Computed properties of NbReSi4 (C2/m)

The starting structure is that of WSi2 (I4/mmm), with W replaced by equal parts of Nb and Re in one ordered arrangement.

PBE: plane-wave DFT (GPAW), gave the structure
PET-OMat-S: machine-learned potential, relaxed for itself

Computing times, on virtual CPUs of a shared server
Method | k-points | One run
PBE (GPAW) | 13×13×6 | 2.4 min on 8 CPUs
PET-OMat-S | n/a | under 1 s on 1 CPU
One run is the wall time to compute the 6-atom cell from scratch, at fixed geometry with those k-points, plus any analysis of its bands, orbitals and charges, which differs between methods.

The density of states is a broadened average over interpolated bands, and can be 20% or more from the value at the Fermi level itself.

Monoclinic, C2/m (No. 12), with a = 8.568 Å, b = 3.231 Å, c = 6.509 Å, β = 112.2°
Si 4i (0.334, 0, 0.167), 4i (0.666, 0, 0.330)
Nb 2c (0, 0, 1/2)
Re 2a (0, 0, 0)

Method | Formation energy (eV/atom) | Volume per atom (Å³) | Bulk modulus (GPa) | Density of states at E_F (states/eV per atom)
PBE | −0.427 | 13.90 | n/a | 0.19
PET-OMat-S | −0.427 | 13.91 | 203 | n/a

It has no band gap in PBE, and the states at the Fermi level are mainly Re d and Nb d.

At 0 K, PET-OMat-S finds no imaginary vibration in a supercell of 48 atoms.